Monoclinic Ga2AlInAs2BiSb from first principles

Ga2AlInAs2BiSb was built from GaAlAsSb (R3m; itself made from AlAs by substitution) by making a 1 + 1 superlattice of Al and In (10-10) planes, then replacing 50% of the Sb by Bi in an ordered pattern.

We optimised the atoms and lattice with plane-wave PBEsol in our DFT code, keeping the symmetry. For comparison we relaxed it with the machine-learned potential PET-MAD-S 1.6.

Computing times, on virtual CPUs of a shared Intel Xeon (Granite Rapids) server
Method | k-points | One run
PBEsol (our DFT code) | 6×4×4 | 2.6 min on 1 CPU
r2SCAN (VASP) | 6×4×4 | not given
HSE06 (VASP) | 3×2×2 | not given
PET-MAD-S 1.6 | n/a | under 1 s on 1 CPU
One run is the wall time to compute the 8-atom cell from scratch, at fixed geometry with those k-points, plus any analysis of its bands, orbitals and charges, which differs between methods.

Formation energy (eV/atom): PBEsol gives −0.133, PET-MAD-S 1.6 gives −0.275
Volume per atom (Å³): PBEsol gives 27.69, PET-MAD-S 1.6 gives 27.91
Bulk modulus (GPa): PBEsol gives 54, PET-MAD-S 1.6 gives 52

It has no band gap in PBEsol.

At 0 K, PBEsol finds no imaginary vibration at the zone centre, though local-orbital PBE+D3 in the program CP2K finds it unstable, with imaginary vibration at the zone centre (down to 39i cm⁻¹). Its PBEsol energy of mixing from Ga2AlInAs2Sb2 and Ga2AlInAs2Bi2 in the Pm structure is +4 meV/atom.

The crystal is monoclinic (Pm). Its primitive cell in extended XYZ format, in Å:
8
Lattice="-4.275 0 0 0 0.0027 -7.4066 0 -6.9943 -2.4664" pbc="T T T"
In 0 -6.864 -2.47
Al -2.137 -6.873 -6.166
Ga 0 -3.619 -4.895
Ga -2.137 -3.627 -1.282
As 0 -6.092 -5.025
As -2.137 -6.063 -8.542
Bi 0 -2.703 -7.401
Sb -2.137 -2.618 -3.707

Al has 3 As at 2.51 to 2.55 and 1 Sb at 2.74 Å.